Computed properties of Sc6Ru4FeCo (P4/mmm)

This crystal was derived from Sc3Ru2Co (P4/mmm) by making a 1 + 1 superlattice of Co and Fe (001) planes.

How was it computed?
Structure relaxed by PBEsol in our DFT code. Also run on that structure: the hybrid HSE06 (our DFT code). Relaxed separately: the machine-learned potential MACE-MPA-0.

Computing times, on virtual CPUs of a shared AMD EPYC server
Method | k-points | One run
PBEsol (our DFT code) | 9×9×2 | 88 s on 1 CPU
r2SCAN (VASP) | 9×9×2 | not given
HSE06 (our DFT code) | 9×9×2 | 2.1 min on 12 CPUs
HISS (our DFT code) | 9×9×2 | 3.9 min on 12 CPUs
MACE-MPA-0 | n/a | under 1 s on 1 CPU
PBEsol+DMFT (w2dynamics) | 12×12×2 | not given
One run is the wall time to compute the 12-atom cell from scratch, at fixed geometry with those k-points, plus any analysis of its bands, orbitals and charges, which differs between methods. DMFT's k-points and times are for primitive cells, which can have fewer atoms, and one run covers its bands and all the iterations of its loop.

A machine-learned potential finds that this structure, once disturbed, distorts and gains at least 6 meV per atom. HSE06 tends to make a metal's bands too wide and its moments too large, so a GGA is often nearer to measurement. Bulk Sc6Ru4FeCo (1 + 1 superlattice) was computed with parallel spins. At its relaxed geometry under PBEsol, one antiparallel start ends within 15 meV per magnetic atom, so the true order is left open.

What does the calculation predict?
Property | PBEsol | HSE06 | MACE-MPA-0
Formation energy (eV/atom) | −0.407 | n/a | −0.431
Spin moment per atom (μB) | 0.12 | 0.22 | n/a
Volume per atom (Å³) | 15.57 | n/a | 16.34
Bulk modulus (GPa) | n/a | n/a | 125

It has no band gap in PBEsol. It has none in HSE06 or HISS either. r2SCAN-L in the program VASP has no result, as it failed a test of convergence. Dynamical mean-field theory (PBEsol+DMFT in w2dynamics; U = 7.3 eV and J = 0.88 eV on Co d; U = 6.6 eV and J = 0.82 eV on Fe d; U = 4.7 eV and J = 0.62 eV on Ru d) describes the paramagnet at 600 K. Such results depend on U and J. The paramagnet is a metal whose quasiparticles are damped, so its mass enhancement is rough. It has a mass enhancement of 1.7 and unscreened d moments of up to 1.1 μB.

What is known of its stability?
At 0 K, MACE-MPA-0 finds no imaginary vibration in a supercell of 48 atoms.

Where are the atoms?
The crystal is tetragonal (P4/mmm). Its primitive cell in extended XYZ format, in Å:
12
Lattice="3.1486 0 0 0 3.1486 0 0 0 18.8492" pbc="T T T"
Sc 0 0 18.829
Sc 0 0 9.445
Sc 0 0 3.139
Sc 0 0 12.608
Sc 0 0 6.285
Sc 0 0 15.666
Fe 1.574 1.574 4.712
Co 1.574 1.574 14.137
Ru 1.574 1.574 1.605
Ru 1.574 1.574 11.046
Ru 1.574 1.574 7.819
Ru 1.574 1.574 17.228